Relaxed structures: LaCuS2

Films of LaCuS2 with (11-20) faces were cut to different thicknesses. Each has the bulk's composition, and bare surfaces. Indices refer to the conventional cell of the ordered crystal (P3m1). The in-plane lattice was held at the bulk's, and all atoms relaxed.

LaCuS2 (P3m1), relaxed in r2SCAN:
{"group": "P3m1", "cell": {"a": 4.104, "c": 6.24}, "sites": [["Cu", "1b", "1/3", "2/3", 0.3919], ["La", "1a", 0, 0, 0.9998], ["S", "1b", "1/3", "2/3", 0.7579], ["S", "1c", "2/3", "1/3", 0.2836]]}

LaCuS2 (P3m1), relaxed in PBEsol:
{"group": "P3m1", "cell": {"a": 4.039, "c": 6.161}, "sites": [["Cu", "1b", "1/3", "2/3", 0.3881], ["La", "1a", 0, 0, 0.002], ["S", "1b", "1/3", "2/3", 0.7559], ["S", "1c", "2/3", "1/3", 0.2871]]}

LaCuS2 (P3m1), relaxed in r2SCAN+rVV10:
{"group": "P3m1", "cell": {"a": 4.081, "c": 6.219}, "sites": [["Cu", "1b", "1/3", "2/3", 0.3907], ["La", "1a", 0, 0, 0.0004], ["S", "1b", "1/3", "2/3", 0.7565], ["S", "1c", "2/3", "1/3", 0.2855]]}

The (11-20) surface of LaCuS2 (P3m1), 6.1 Å film, relaxed in r2SCAN:
12
Lattice="6.2399 0 0 0 7.1094 0 0 0 17.0398" pbc="T T F"
S 1.568 1.467 6.353
La 6.15 3.625 6.502
S 4.616 5.96 6.64
Cu 3.51 0.729 7.143
La 0.241 0.1 8.52
S 4.568 2.438 8.52
S 1.494 4.64 8.52
Cu 3.821 4.807 8.52
Cu 3.51 0.729 9.897
S 4.616 5.96 10.4
La 6.15 3.625 10.538
S 1.568 1.467 10.686

The (11-20) surface of LaCuS2 (P3m1), 6.1 Å film, relaxed in PBEsol:
12
Lattice="6.1606 0 0 0 6.9964 0 0 0 17.0398" pbc="T T F"
S 1.554 1.441 6.375
La 6.053 3.559 6.515
S 4.552 5.868 6.654
Cu 3.489 0.746 7.177
La 0.237 0.091 8.52
S 4.49 2.407 8.52
S 1.472 4.54 8.52
Cu 3.783 4.717 8.52
Cu 3.489 0.746 9.863
S 4.552 5.868 10.386
La 6.053 3.559 10.524
S 1.554 1.441 10.665

The (11-20) surface of LaCuS2 (P3m1), 6.1 Å film, relaxed in r2SCAN+rVV10:
12
Lattice="6.2187 0 0 0 7.0678 0 0 0 17.0398" pbc="T T F"
S 1.567 1.449 6.348
La 6.121 3.598 6.497
S 4.595 5.928 6.639
Cu 3.511 0.743 7.16
La 0.246 0.095 8.52
S 4.544 2.426 8.52
S 1.487 4.596 8.52
Cu 3.806 4.786 8.52
Cu 3.511 0.743 9.88
S 4.595 5.928 10.401
La 6.121 3.598 10.543
S 1.567 1.449 10.691

The (11-20) surface of LaCuS2 (P3m1), 8.1 Å film, relaxed in r2SCAN:
16
Lattice="6.2399 0 0 0 7.1094 0 0 0 19.0597" pbc="T T F"
S 1.549 1.459 6.312
La 6.095 3.612 6.518
S 4.508 5.944 6.72
Cu 3.524 0.827 7.166
La 0.202 0.084 8.36
S 1.525 4.684 8.369
S 4.564 2.401 8.525
Cu 3.828 4.687 8.56
Cu 3.828 1.133 10.5
S 4.564 5.955 10.534
S 1.525 1.129 10.691
La 0.202 3.639 10.7
Cu 3.524 4.381 11.894
S 4.508 2.39 12.339
La 6.095 0.057 12.542
S 1.549 5.014 12.748

The (11-20) surface of LaCuS2 (P3m1), 8.1 Å film, relaxed in PBEsol:
16
Lattice="6.1606 0 0 0 6.9964 0 0 0 19.0597" pbc="T T F"
S 1.536 1.444 6.364
La 5.991 3.547 6.542
S 4.443 5.85 6.754
Cu 3.484 0.819 7.223
La 0.198 0.078 8.394
S 1.516 4.595 8.355
S 4.499 2.37 8.556
Cu 3.799 4.618 8.604
Cu 3.799 1.119 10.456
S 4.499 5.868 10.504
S 1.516 1.097 10.705
La 0.198 3.577 10.666
Cu 3.484 4.317 11.836
S 4.443 2.352 12.306
La 5.991 0.049 12.518
S 1.536 4.942 12.696

The (11-20) surface of LaCuS2 (P3m1), 8.1 Å film, relaxed in r2SCAN+rVV10:
16
Lattice="6.2187 0 0 0 7.0678 0 0 0 19.0597" pbc="T T F"
S 1.549 1.447 6.316
La 6.062 3.586 6.516
S 4.486 5.911 6.727
Cu 3.512 0.828 7.192
La 0.206 0.08 8.368
S 1.525 4.644 8.363
S 4.546 2.392 8.54
Cu 3.821 4.671 8.585
Cu 3.821 1.137 10.475
S 4.546 5.926 10.519
S 1.525 1.111 10.696
La 0.206 3.614 10.691
Cu 3.512 4.362 11.868
S 4.486 2.377 12.333
La 6.062 0.052 12.544
S 1.549 4.981 12.743

The (11-20) surface of LaCuS2 (P3m1), 8.1 Å film, relaxed in HSE06:
16
Lattice="6.2508 0 0 0 7.162 0 0 0 19.0597" pbc="T T F"
S 1.505 1.461 6.287
La 6.153 3.662 6.525
S 4.559 5.979 6.676
Cu 3.518 0.817 7.078
La 0.18 0.103 8.339
Cu 3.811 4.673 8.448
S 1.499 4.756 8.402
S 4.616 2.422 8.482
Cu 3.811 1.092 10.612
S 4.616 6.003 10.577
S 1.499 1.175 10.658
La 0.18 3.684 10.72
Cu 3.518 4.398 11.982
S 4.559 2.398 12.384
La 6.153 0.081 12.534
S 1.505 5.041 12.773

The (11-20) surface of LaCuS2 (P3m1), 10.1 Å film, relaxed in r2SCAN:
20
Lattice="6.2399 0 0 0 7.1094 0 0 0 21.0796" pbc="T T F"
S 1.516 1.463 6.299
La 6.046 3.595 6.481
S 4.484 5.944 6.674
Cu 3.492 0.821 7.15
S 1.511 4.669 8.321
La 0.17 0.06 8.362
S 4.534 2.394 8.544
Cu 3.821 4.77 8.577
Cu 3.884 1.069 10.54
S 1.607 1.202 10.54
La 0.121 3.593 10.54
S 4.608 5.946 10.54
S 4.534 2.394 12.535
Cu 3.821 4.77 12.503
La 0.17 0.06 12.718
S 1.511 4.669 12.759
Cu 3.492 0.821 13.93
S 4.484 5.944 14.405
La 6.046 3.595 14.599
S 1.516 1.463 14.78

The (11-20) surface of LaCuS2 (P3m1), 10.1 Å film, relaxed in PBEsol:
20
Lattice="6.1606 0 0 0 6.9964 0 0 0 21.0796" pbc="T T F"
S 1.5 1.448 6.367
La 5.939 3.532 6.523
S 4.409 5.85 6.723
Cu 3.45 0.818 7.224
S 1.5 4.586 8.322
La 0.155 0.055 8.403
S 4.464 2.367 8.592
Cu 3.79 4.671 8.618
Cu 3.881 1.087 10.54
S 1.612 1.173 10.54
La 0.139 3.538 10.54
S 4.541 5.852 10.54
S 4.464 2.367 12.488
Cu 3.79 4.671 12.461
La 0.155 0.055 12.676
S 1.5 4.586 12.758
Cu 3.45 0.818 13.856
S 4.409 5.85 14.356
La 5.939 3.532 14.556
S 1.5 1.448 14.712

The (11-20) surface of LaCuS2 (P3m1), 10.1 Å film, relaxed in r2SCAN+rVV10:
20
Lattice="6.2187 0 0 0 7.0678 0 0 0 21.0796" pbc="T T F"
S 1.514 1.452 6.309
La 6.01 3.57 6.484
S 4.455 5.911 6.688
Cu 3.478 0.825 7.183
S 1.511 4.635 8.316
La 0.168 0.057 8.372
S 4.514 2.386 8.564
Cu 3.811 4.738 8.6
Cu 3.892 1.081 10.54
S 1.616 1.184 10.54
La 0.137 3.572 10.54
S 4.59 5.913 10.54
S 4.514 2.386 12.516
Cu 3.811 4.738 12.48
La 0.168 0.057 12.708
S 1.511 4.635 12.764
Cu 3.478 0.825 13.896
S 4.455 5.911 14.392
La 6.01 3.57 14.596
S 1.514 1.452 14.771

The (11-20) surface of LaCuS2 (P3m1), 10.1 Å film, relaxed in HSE06:
20
Lattice="6.2508 0 0 0 7.162 0 0 0 21.0796" pbc="T T F"
S 1.474 1.466 6.27
La 6.082 3.627 6.488
S 4.543 5.973 6.629
Cu 3.48 0.793 7.055
La 0.167 0.064 8.343
S 1.49 4.717 8.334
S 4.585 2.404 8.511
Cu 3.821 4.853 8.554
Cu 3.856 1.058 10.54
S 1.564 1.22 10.54
La 0.108 3.617 10.54
S 4.662 5.995 10.54
Cu 3.821 4.853 12.525
S 4.585 2.404 12.569
La 0.167 0.064 12.737
S 1.49 4.717 12.746
Cu 3.48 0.793 14.024
S 4.543 5.973 14.451
La 6.082 3.627 14.592
S 1.474 1.466 14.809

The (11-20) surface of LaCuS2 (P3m1), 12.1 Å film, relaxed in r2SCAN:
24
Lattice="6.2399 0 0 0 7.1094 0 0 0 23.0995" pbc="T T F"
S 1.494 1.464 6.271
La 6.021 3.602 6.466
S 4.448 5.945 6.685
Cu 3.47 0.835 7.137
La 0.157 0.066 8.324
S 1.484 4.67 8.299
S 4.52 2.393 8.518
Cu 3.792 4.758 8.58
S 1.61 1.194 10.511
La 0.109 3.576 10.541
Cu 3.886 1.106 10.641
S 4.579 5.938 10.553
S 4.579 2.383 12.546
Cu 3.886 4.661 12.458
La 0.109 0.022 12.559
S 1.61 4.748 12.588
Cu 3.792 1.203 14.519
S 4.52 5.948 14.581
S 1.484 1.116 14.801
La 0.157 3.621 14.775
Cu 3.47 4.39 15.962
S 4.448 2.39 16.415
La 6.021 0.047 16.634
S 1.494 5.018 16.829

The (11-20) surface of LaCuS2 (P3m1), 12.1 Å film, relaxed in PBEsol:
24
Lattice="6.1606 0 0 0 6.9964 0 0 0 23.0995" pbc="T T F"
S 1.475 1.446 6.355
La 5.911 3.533 6.529
S 4.373 5.845 6.752
Cu 3.423 0.823 7.226
S 1.471 4.581 8.319
La 0.143 0.057 8.387
S 4.442 2.359 8.587
Cu 3.758 4.664 8.644
S 1.615 1.175 10.527
Cu 3.883 1.125 10.591
La 0.112 3.523 10.554
S 4.515 5.849 10.567
La 0.112 0.025 12.546
S 4.515 2.351 12.533
Cu 3.883 4.624 12.509
S 1.615 4.673 12.573
Cu 3.758 1.166 14.455
S 4.442 5.858 14.512
La 0.143 3.556 14.712
S 1.471 1.083 14.781
Cu 3.423 4.322 15.873
S 4.373 2.347 16.348
La 5.911 0.035 16.571
S 1.475 4.944 16.744

The (11-20) surface of LaCuS2 (P3m1), 12.1 Å film, relaxed in r2SCAN+rVV10:
24
Lattice="6.2187 0 0 0 7.0678 0 0 0 23.0995" pbc="T T F"
S 1.49 1.452 6.287
La 5.982 3.574 6.478
S 4.419 5.909 6.705
Cu 3.453 0.835 7.176
La 0.155 0.061 8.341
S 1.481 4.633 8.301
S 4.495 2.381 8.548
Cu 3.779 4.727 8.611
S 1.62 1.184 10.511
La 0.117 3.557 10.545
Cu 3.896 1.118 10.619
S 4.563 5.907 10.556
S 4.563 2.373 12.544
Cu 3.896 4.652 12.481
La 0.117 0.023 12.554
S 1.62 4.718 12.588
Cu 3.779 1.194 14.488
S 4.495 5.915 14.551
S 1.481 1.099 14.799
La 0.155 3.595 14.758
Cu 3.453 4.369 15.923
S 4.419 2.375 16.395
La 5.982 0.04 16.622
S 1.49 4.986 16.813
